Computed properties of PbRu2S6 (P-31m)

This crystal was modelled from PbRu2O6 (P-31m) by replacing O by S.

Our DFT code relaxed the cell in r2SCAN, with our DFT code's soft PAW datasets, plane waves to 500 eV, Gaussian smearing of 0.1 eV. A copy was also relaxed with PBEsol (our DFT code), the machine-learned potential MACE-MPA-0 and the hybrid HSE06 (our DFT code).

Computing times, on virtual CPUs of a shared AMD EPYC server
Method | k-points | One run
r2SCAN (our DFT code) | 5×5×5 | 36 s on 1 CPU
r2SCAN (VASP) | 5×5×5 | not given
PBEsol (our DFT code) | 5×5×5 | 17 s on 1 CPU
r2SCAN (our DFT code, second run) | 5×5×5 | 13 s on 1 CPU
SCAN+rVV10 (VASP) | 5×5×5 | not given
HSE06 (our DFT code) | 5×5×5 | 51 s on 2 CPUs
HISS (our DFT code) | 5×5×5 | 62 s on 2 CPUs
MACE-MPA-0 | n/a | under 1 s on 1 CPU
PBEsol+DMFT (w2dynamics) | 8×6×6 | not given
One run is the wall time to compute the 9-atom cell from scratch, at fixed geometry with those k-points, plus any analysis of its bands, orbitals and charges, which differs between methods. DMFT's k-points and times are for primitive cells, which can have fewer atoms, and one run covers its bands and all the iterations of its loop.

The cell's proportions changed by 37% as it relaxed. A machine-learned potential finds that this structure, once disturbed, distorts and gains at least 10 meV per atom. The formation energy's elemental references include the S8 molecule.

Trigonal, P-31m (No. 162), with a = 6.540 Å, c = 4.581 Å
S 6k (0, 0.3990, 0.223)
Ru 2d (1/3, 2/3, 1/2)
Pb 1a (0, 0, 0)

Ru has 6 S at 2.37 Å; Pb has 6 S at 2.80 Å.

Property | r2SCAN | PBEsol | MACE-MPA-0 | HSE06
Formation energy (eV/atom) | −0.368 | −0.360 | −0.186 | −0.351
Volume per atom (Å³) | 18.85 | 18.25 | 19.89 | 18.34
Bulk modulus (GPa) | 97 | 103 | 59 | 110
Shear modulus (GPa) | 50 | 54 | 19 | 68
Debye temperature from elasticity (K) | 365 | 374 | 227 | 418
Highest TO phonon at Γ (cm⁻¹) | n/a | 380 | 292 | 392

It has no band gap in r2SCAN. Dynamical mean-field theory (PBEsol+DMFT in w2dynamics; U = 4.8 eV and J = 0.62 eV on Ru d; a static U of 3 eV on S p) describes the paramagnet at 600 K. Such results depend on U and J, and a gap is typically 0.6 eV off. The paramagnet is an insulator, whose states are 45% Ru d just below the gap and 30% just above. It has a gap of about 0.4 eV and no large unscreened d moment.

At 0 K, PBEsol finds it unstable, with imaginary vibration at the zone centre (down to 46i cm⁻¹).